Relaxed structures: Pd3Al2

In Pd3Al2, every Pd atom was replaced by Cu, Zn or Au. Each began in the structure of Pd3Al2, and the atoms and the lattice relaxed within its symmetry.

Pd3Al2 (I4/mmm), relaxed in PBEsol (our DFT code):
{"group": "I4/mmm", "cell": {"a": 3.044, "c": 15.246}, "sites": [["Al", "4e", 0, 0, 0.3973], ["Pd", "2a", 0, 0, 0], ["Pd", "4e", 0, 0, 0.1892]]}

Pd3Al2 (I4/mmm), relaxed in LDA (SIESTA):
{"group": "I4/mmm", "cell": {"a": 3.022, "c": 15.07}, "sites": [["Al", "4e", 0, 0, 0.3971], ["Pd", "2a", 0, 0, 0], ["Pd", "4e", 0, 0, 0.1897]]}

Cu3Al2 (I4/mmm), unstable to distortion according to a learned potential, relaxed in r2SCAN (our DFT code):
{"group": "I4/mmm", "cell": {"a": 3.01, "c": 13.854}, "sites": [["Al", "4e", 0, 0, 0.3956], ["Cu", "2a", 0, 0, 0], ["Cu", "4e", 0, 0, 0.2017]]}

Cu3Al2 (I4/mmm), unstable to distortion according to a learned potential, relaxed in PBEsol (our DFT code):
{"group": "I4/mmm", "cell": {"a": 3.024, "c": 13.68}, "sites": [["Al", "4e", 0, 0, 0.3954], ["Cu", "2a", 0, 0, 0], ["Cu", "4e", 0, 0, 0.2017]]}

Cu3Al2 (I4/mmm), unstable to distortion according to a learned potential, relaxed in LDA (SIESTA):
{"group": "I4/mmm", "cell": {"a": 2.982, "c": 13.603}, "sites": [["Al", "4e", 0, 0, 0.3954], ["Cu", "2a", 0, 0, 0], ["Cu", "4e", 0, 0, 0.2021]]}

Zn3Al2 (I4/mmm), relaxed in PBEsol (our DFT code):
{"group": "I4/mmm", "cell": {"a": 2.771, "c": 19.638}, "sites": [["Al", "4e", 0, 0, 0.3979], ["Zn", "2a", 0, 0, 0], ["Zn", "4e", 0, 0, 0.2023]]}

Zn3Al2 (I4/mmm), relaxed in LDA (SIESTA):
{"group": "I4/mmm", "cell": {"a": 2.715, "c": 19.175}, "sites": [["Al", "4e", 0, 0, 0.3976], ["Zn", "2a", 0, 0, 0], ["Zn", "4e", 0, 0, 0.2033]]}

Au3Al2 (I4/mmm), unstable to distortion according to a learned potential, relaxed in PBEsol (our DFT code):
{"group": "I4/mmm", "cell": {"a": 3.415, "c": 13.939}, "sites": [["Al", "4e", 0, 0, 0.3945], ["Au", "2a", 0, 0, 0], ["Au", "4e", 0, 0, 0.1947]]}

Au3Al2 (I4/mmm), unstable to distortion according to a learned potential, relaxed in LDA (SIESTA):
{"group": "I4/mmm", "cell": {"a": 3.373, "c": 14.004}, "sites": [["Al", "4e", 0, 0, 0.395], ["Au", "2a", 0, 0, 0], ["Au", "4e", 0, 0, 0.1947]]}

Cu3Al2 (I4/mmm), held on the lattice of Pd3Al2, relaxed in r2SCAN (our DFT code):
{"group": "I4/mmm", "cell": {"a": 3.048, "c": 15.385}, "sites": [["Al", "4e", 0, 0, 0.3948], ["Cu", "2a", 0, 0, 0], ["Cu", "4e", 0, 0, 0.2024]]}

Cu3Al2 (I4/mmm), held on the lattice of Pd3Al2, relaxed in PBEsol (our DFT code):
{"group": "I4/mmm", "cell": {"a": 3.044, "c": 15.247}, "sites": [["Al", "4e", 0, 0, 0.3945], ["Cu", "2a", 0, 0, 0], ["Cu", "4e", 0, 0, 0.2028]]}

Cu3Al2 (I4/mmm), held on the lattice of Pd3Al2, relaxed in LDA (SIESTA):
{"group": "I4/mmm", "cell": {"a": 3.022, "c": 15.069}, "sites": [["Al", "4e", 0, 0, 0.394], ["Cu", "2a", 0, 0, 0], ["Cu", "4e", 0, 0, 0.2038]]}
